Relaxed structures: WTe2

In WTe2, one W atom in 8 was replaced by Ge, Y or Ir. All runs used one cell of 24 atoms, in which the atoms and the lattice relaxed.

Ge substituting for W in WTe2 (P63/mmc), 1 in 8, spin-polarized, relaxed in r2SCAN+rVV10:
{"group": "P-6m2", "cell": {"a": 7.172, "c": 14.223}, "sites": [["Ge", "1a", 0, 0, 0], ["Te", "2g", 0, 0, 0.3754], ["Te", "2i", "2/3", "1/3", 0.1109], ["Te", "6n", 0.1695, 0.339, 0.1343], ["Te", "6n", 0.5001, 0.0003, 0.3745], ["W", "1f", "2/3", "1/3", 0.5], ["W", "3j", 0.0498, 0.5249, 0], ["W", "3k", 0.1673, 0.3346, 0.5]]}

Ge substituting for W in WTe2 (P63/mmc), 1 in 8, spin-polarized, relaxed in rVV10:
{"group": "P-6m2", "cell": {"a": 7.288, "c": 14.298}, "sites": [["Ge", "1a", 0, 0, 0], ["Te", "2g", 0, 0, 0.374], ["Te", "2i", "2/3", "1/3", 0.1119], ["Te", "6n", 0.1701, 0.3402, 0.1371], ["Te", "6n", 0.5002, 0.0004, 0.3729], ["W", "1f", "2/3", "1/3", 0.5], ["W", "3j", 0.0528, 0.5264, 0], ["W", "3k", 0.1673, 0.3346, 0.5]]}

Y substituting for W in WTe2 (P63/mmc), 1 in 8, spin-polarized, relaxed in r2SCAN+rVV10:
{"group": "P-6m2", "cell": {"a": 7.204, "c": 14.211}, "sites": [["Te", "2g", 0, 0, 0.3755], ["Te", "2i", "2/3", "1/3", 0.1102], ["Te", "6n", 0.1732, 0.3464, 0.1379], ["Te", "6n", 0.5002, 0.0004, 0.3749], ["W", "1f", "2/3", "1/3", 0.5], ["W", "3j", 0.0487, 0.5243, 0], ["W", "3k", 0.1671, 0.3342, 0.5], ["Y", "1a", 0, 0, 0]]}

Y substituting for W in WTe2 (P63/mmc), 1 in 8, spin-polarized, relaxed in rVV10:
{"group": "P-6m2", "cell": {"a": 7.304, "c": 14.306}, "sites": [["Te", "2g", 0, 0, 0.3741], ["Te", "2i", "2/3", "1/3", 0.1115], ["Te", "6n", 0.1727, 0.3455, 0.1399], ["Te", "6n", 0.5003, 0.0005, 0.3734], ["W", "1f", "2/3", "1/3", 0.5], ["W", "3j", 0.0507, 0.5253, 0], ["W", "3k", 0.1672, 0.3344, 0.5], ["Y", "1a", 0, 0, 0]]}

Ir substituting for W in WTe2 (P63/mmc), 1 in 8, relaxed in r2SCAN+rVV10:
{"group": "Amm2", "cell": {"a": 14.233, "b": 7.087, "c": 12.287}, "sites": [["Ir", "2a", 0, 0, 0.1973], ["Te", "4c", 0.1195, 0, 0.8374], ["Te", "4c", 0.1454, 0, 0.3372], ["Te", "4c", 0.3723, 0, 0.6671], ["Te", "4c", 0.3743, 0, 0.1666], ["Te", "8f", 0.1175, 0.2381, 0.0825], ["Te", "8f", 0.3741, 0.2493, 0.9175], ["W", "2a", 0, 0, 0.6674], ["W", "2b", 0.5, 0, 0.3339], ["W", "2b", 0.5, 0, 0.8325], ["W", "4d", 0, 0.2082, 0.4065], ["W", "4e", 0.5, 0.248, 0.5844]]}

Ir substituting for W in WTe2 (P63/mmc), 1 in 8, relaxed in rVV10:
{"group": "Amm2", "cell": {"a": 14.295, "b": 7.193, "c": 12.495}, "sites": [["Ir", "2a", 0, 0, 0.1971], ["Te", "4c", 0.1212, 0, 0.8368], ["Te", "4c", 0.148, 0, 0.337], ["Te", "4c", 0.3701, 0, 0.6677], ["Te", "4c", 0.3729, 0, 0.1671], ["Te", "8f", 0.1199, 0.2398, 0.0815], ["Te", "8f", 0.3725, 0.2491, 0.9181], ["W", "2a", 0, 0, 0.6671], ["W", "2b", 0.5, 0, 0.3344], ["W", "2b", 0.5, 0, 0.8325], ["W", "4d", 0, 0.207, 0.4059], ["W", "4e", 0.5, 0.2472, 0.5851]]}
